Relaxed structures: InAl2B2As5

Films of InAl2B2As5 with (010) faces were cut to different thicknesses. Each has the bulk's composition, and bare surfaces. Indices refer to the conventional cell of the ordered crystal (Cm). The in-plane lattice was held at the bulk's, and all atoms relaxed.

InAl2B2As5 (Cm), relaxed in HSE06:
{"group": "Cm", "cell": {"a": 20.147, "b": 3.774, "c": 5.373, "beta": 105.35}, "sites": [["Al", "2a", 0.0017, 0, 0.0104], ["Al", "2a", 0.1146, 0.5, 0.6153], ["As", "2a", 0.0069, 0.5, 0.2856], ["As", "2a", 0.1134, 0, 0.8941], ["As", "2a", 0.212, 0.5, 0.4155], ["As", "2a", 0.2821, 0, 0.9835], ["As", "2a", 0.3862, 0.5, 0.7018], ["B", "2a", 0.2059, 0, 0.1884], ["B", "2a", 0.2889, 0.5, 0.7719], ["In", "2a", 0.3883, 0, 0.3834]]}

InAl2B2As5 (Cm), relaxed in PBEsol:
{"group": "Cm", "cell": {"a": 20.133, "b": 3.763, "c": 5.354, "beta": 105.29}, "sites": [["Al", "2a", 0.3848, 0, 0.3845], ["Al", "2a", 0.4984, 0.5, 0.9906], ["As", "2a", 0.1142, 0, 0.2973], ["As", "2a", 0.2183, 0.5, 0.0184], ["As", "2a", 0.2875, 0, 0.5855], ["As", "2a", 0.3863, 0.5, 0.1039], ["As", "2a", 0.4931, 0, 0.7125], ["B", "2a", 0.2113, 0, 0.2284], ["B", "2a", 0.2938, 0.5, 0.8108], ["In", "2a", 0.1122, 0.5, 0.6181]]}

InAl2B2As5 (Cm), relaxed in r2SCAN:
{"group": "Cm", "cell": {"a": 20.161, "b": 3.789, "c": 5.379, "beta": 105.32}, "sites": [["Al", "2a", 0.3858, 0, 0.3847], ["Al", "2a", 0.4981, 0.5, 0.9885], ["As", "2a", 0.1133, 0, 0.2978], ["As", "2a", 0.2177, 0.5, 0.0155], ["As", "2a", 0.2883, 0, 0.5836], ["As", "2a", 0.387, 0.5, 0.1075], ["As", "2a", 0.493, 0, 0.7153], ["B", "2a", 0.2108, 0, 0.2285], ["B", "2a", 0.2944, 0.5, 0.8127], ["In", "2a", 0.1116, 0.5, 0.6158]]}

The (010) surface of InAl2B2As5 (Cm), 3.8 Å film, relaxed in HSE06:
20
Lattice="19.426 0.003 0 -0.0118 5.3726 0 0 0 14.8815" pbc="T T F"
As 19.25 1.717 5.742
As 4.262 1.268 6.38
As 7.667 1.711 6.451
As 11.823 1.899 6.49
As 15.25 1.292 6.663
In 2.036 2.457 6.957
B 5.842 2.356 7.123
Al 17.347 2.441 7.069
B 13.637 2.4 7.306
Al 19.391 5.309 7.321
Al 9.684 2.621 7.56
B 3.918 5.085 7.575
B 15.549 5.044 7.758
Al 7.628 5.126 7.812
In 11.743 5.145 7.925
As 5.531 3.977 8.218
As 17.374 4.399 8.43
As 2.105 4.584 8.391
As 13.969 3.956 8.502
As 9.531 4.402 9.139

The (010) surface of InAl2B2As5 (Cm), 3.8 Å film, relaxed in PBEsol:
20
Lattice="19.4206 0.0001 0 -0.0126 5.3541 0 0 0 14.8815" pbc="T T F"
As 19.248 1.745 5.743
As 4.262 1.259 6.394
As 7.665 1.721 6.432
As 11.818 1.914 6.476
As 15.243 1.281 6.663
In 2.03 2.427 7.019
B 5.846 2.336 7.13
Al 17.346 2.418 7.106
B 13.63 2.377 7.302
Al 19.383 5.277 7.292
Al 9.679 2.6 7.589
B 3.913 5.054 7.579
B 15.55 5.013 7.751
Al 7.63 5.095 7.776
In 11.734 5.104 7.863
As 5.526 3.958 8.218
As 17.369 4.398 8.45
As 2.101 4.591 8.406
As 13.966 3.936 8.488
As 9.531 4.422 9.139

The (010) surface of InAl2B2As5 (Cm), 3.8 Å film, relaxed in r2SCAN:
20
Lattice="19.4425 -0.0026 0 -0.0133 5.3796 0 0 0 14.8815" pbc="T T F"
As 19.264 1.708 5.75
As 4.263 1.271 6.386
As 7.676 1.705 6.456
As 11.83 1.903 6.49
As 15.266 1.293 6.674
In 2.033 2.457 6.968
B 5.849 2.357 7.12
Al 17.364 2.44 7.065
B 13.647 2.4 7.305
Al 19.405 5.313 7.33
Al 9.691 2.625 7.551
B 3.919 5.091 7.576
B 15.564 5.046 7.761
Al 7.636 5.132 7.816
In 11.748 5.146 7.913
As 5.538 3.984 8.208
As 17.391 4.394 8.426
As 2.102 4.594 8.391
As 13.978 3.96 8.496
As 9.537 4.399 9.132

The (010) surface of InAl2B2As5 (Cm), 5.6 Å film, relaxed in HSE06:
30
Lattice="19.426 0.003 0 -0.0118 5.3726 0 0 0 16.763" pbc="T T F"
As 19.256 1.28 6.094
As 11.926 1.737 6.068
As 7.558 1.607 6.216
As 4.361 1.073 6.518
As 15.161 1.077 6.535
In 2.101 2.458 6.673
Al 17.226 2.4 6.796
Al 9.738 2.702 6.758
B 5.882 2.403 7.013
B 13.608 2.397 6.982
B 4.054 0.051 8.381
Al 7.49 0.336 8.381
Al 19.352 0.308 8.381
In 11.93 0.364 8.381
As 13.804 3.914 8.381
As 5.684 3.967 8.381
As 17.239 4.285 8.381
As 2.153 4.484 8.381
As 9.615 4.51 8.381
B 15.426 5.373 8.381
B 5.882 2.403 9.75
B 13.608 2.397 9.781
Al 17.226 2.4 9.967
Al 9.738 2.702 10.005
In 2.101 2.458 10.09
As 4.361 1.073 10.245
As 15.161 1.077 10.228
As 7.558 1.607 10.547
As 19.256 1.28 10.669
As 11.926 1.737 10.695

The (010) surface of InAl2B2As5 (Cm), 5.6 Å film, relaxed in PBEsol:
30
Lattice="19.4206 0.0001 0 -0.0126 5.3541 0 0 0 16.763" pbc="T T F"
As 19.25 1.25 6.083
As 11.925 1.741 6.065
As 7.555 1.61 6.206
As 4.38 1.049 6.519
As 15.138 1.063 6.535
In 2.104 2.423 6.697
Al 17.218 2.37 6.815
Al 9.74 2.689 6.787
B 5.887 2.384 7.031
B 13.602 2.384 7.002
B 4.055 0.049 8.381
B 15.441 0.017 8.381
Al 19.343 0.323 8.381
Al 7.458 0.374 8.381
In 11.937 0.397 8.381
As 13.803 3.908 8.381
As 5.681 3.951 8.381
As 17.229 4.277 8.381
As 2.153 4.479 8.381
As 9.602 4.536 8.381
B 5.887 2.384 9.732
B 13.602 2.384 9.761
Al 17.218 2.37 9.948
Al 9.74 2.689 9.975
In 2.104 2.423 10.066
As 4.38 1.049 10.244
As 15.138 1.063 10.228
As 7.555 1.61 10.557
As 19.25 1.25 10.68
As 11.925 1.741 10.698

The (010) surface of InAl2B2As5 (Cm), 5.6 Å film, relaxed in r2SCAN:
30
Lattice="19.4425 -0.0026 0 -0.0133 5.3796 0 0 0 16.763" pbc="T T F"
As 19.268 1.281 6.095
As 11.929 1.73 6.069
As 7.571 1.596 6.224
As 4.357 1.082 6.507
As 15.18 1.085 6.528
In 2.097 2.472 6.669
Al 17.243 2.408 6.788
Al 9.746 2.691 6.754
B 5.885 2.401 7.002
B 13.62 2.394 6.972
B 15.458 0.007 8.381
B 4.054 0.064 8.381
Al 7.516 0.317 8.381
Al 19.365 0.308 8.381
In 11.932 0.356 8.381
As 13.811 3.91 8.381
As 5.694 3.966 8.381
As 17.256 4.285 8.381
As 2.147 4.502 8.381
As 9.626 4.487 8.381
B 5.885 2.401 9.761
B 13.62 2.394 9.791
Al 17.243 2.408 9.975
Al 9.746 2.691 10.009
In 2.097 2.472 10.094
As 15.18 1.085 10.235
As 4.357 1.082 10.256
As 7.571 1.596 10.539
As 19.268 1.281 10.668
As 11.929 1.73 10.694

The (010) surface of InAl2B2As5 (Cm), 7.5 Å film, relaxed in HSE06:
40
Lattice="19.426 0.003 0 -0.0118 5.3726 0 0 0 18.6445" pbc="T T F"
As 19.213 1.378 5.89
As 7.55 1.561 6.235
As 11.971 1.722 6.165
As 4.374 1.063 6.497
In 2.096 2.393 6.645
As 15.161 1.081 6.665
Al 17.234 2.389 6.87
Al 9.738 2.546 6.917
B 5.871 2.374 7.05
B 13.626 2.387 7.145
Al 19.364 0.265 8.058
As 2.144 4.473 8.192
Al 7.53 0.168 8.272
In 11.88 0.203 8.335
B 4.041 5.36 8.302
As 5.643 3.893 8.421
As 17.256 4.299 8.355
As 9.6 4.313 8.515
B 15.432 5.334 8.451
As 13.849 3.87 8.564
As 4.141 1.182 10.08
As 19.319 1.628 10.129
As 15.362 1.209 10.224
B 5.725 2.646 10.194
As 7.549 1.612 10.289
B 13.76 2.675 10.343
In 2.161 2.887 10.31
Al 17.237 2.856 10.372
As 11.863 1.788 10.452
Al 9.645 2.95 10.587
B 3.907 5.072 11.499
B 15.578 5.062 11.595
Al 0.019 5.231 11.727
Al 7.515 5.074 11.774
As 5.442 3.766 11.98
In 11.803 5.081 11.999
As 14.081 3.751 12.148
As 17.257 4.249 12.409
As 2.252 4.407 12.48
As 9.494 4.062 12.754

The (010) surface of InAl2B2As5 (Cm), 7.5 Å film, relaxed in PBEsol:
40
Lattice="19.4206 0.0001 0 -0.0126 5.3541 0 0 0 18.6445" pbc="T T F"
As 19.206 1.369 5.885
As 7.54 1.557 6.223
As 11.973 1.705 6.161
As 4.386 1.051 6.505
As 15.145 1.067 6.674
In 2.093 2.364 6.684
Al 17.231 2.364 6.904
Al 9.74 2.509 6.946
B 5.874 2.362 7.059
B 13.615 2.368 7.156
Al 19.358 0.283 8.063
As 2.146 4.478 8.189
Al 7.511 0.18 8.265
In 11.889 0.212 8.344
B 4.045 5.341 8.306
As 5.635 3.876 8.422
As 17.25 4.297 8.365
As 9.594 4.318 8.508
B 15.426 5.315 8.455
As 13.848 3.849 8.564
As 4.144 1.172 10.081
As 19.311 1.641 10.136
As 15.352 1.199 10.223
B 5.722 2.638 10.19
As 7.546 1.62 10.28
B 13.761 2.664 10.338
In 2.172 2.889 10.3
Al 17.215 2.857 10.379
As 11.862 1.801 10.456
Al 9.642 2.96 10.581
B 3.898 5.045 11.488
B 15.578 5.04 11.586
Al 7.514 5.041 11.74
Al 0.023 5.186 11.699
As 5.429 3.744 11.97
In 11.797 5.041 11.96
As 14.09 3.728 12.14
As 17.244 4.234 12.422
As 2.257 4.382 12.483
As 9.489 4.046 12.76

The (010) surface of InAl2B2As5 (Cm), 7.5 Å film, relaxed in r2SCAN:
40
Lattice="19.4425 -0.0026 0 -0.0133 5.3796 0 0 0 18.6445" pbc="T T F"
As 19.224 1.371 5.894
As 7.566 1.557 6.243
As 11.973 1.721 6.163
As 4.373 1.069 6.49
In 2.093 2.398 6.64
As 15.179 1.085 6.663
Al 17.248 2.395 6.853
Al 9.747 2.554 6.906
B 5.875 2.375 7.039
B 13.637 2.387 7.135
Al 19.377 0.256 8.059
As 2.137 4.479 8.191
Al 7.548 0.16 8.27
In 11.886 0.2 8.331
B 4.038 5.369 8.297
As 5.652 3.898 8.407
As 17.274 4.29 8.353
B 15.45 5.336 8.448
As 9.608 4.306 8.513
As 13.855 3.871 8.554
As 4.141 1.183 10.09
As 19.336 1.615 10.131
As 15.38 1.207 10.237
B 5.736 2.648 10.196
As 7.559 1.602 10.292
B 13.766 2.677 10.347
In 2.158 2.891 10.314
Al 17.263 2.848 10.374
As 11.865 1.788 10.453
Al 9.649 2.948 10.586
B 3.909 5.078 11.509
B 15.59 5.063 11.606
Al 0.019 5.245 11.739
Al 7.52 5.086 11.791
As 5.451 3.776 11.982
In 11.807 5.087 12.005
As 14.088 3.757 12.154
As 17.28 4.246 12.402
As 2.245 4.412 12.481
As 9.496 4.062 12.751
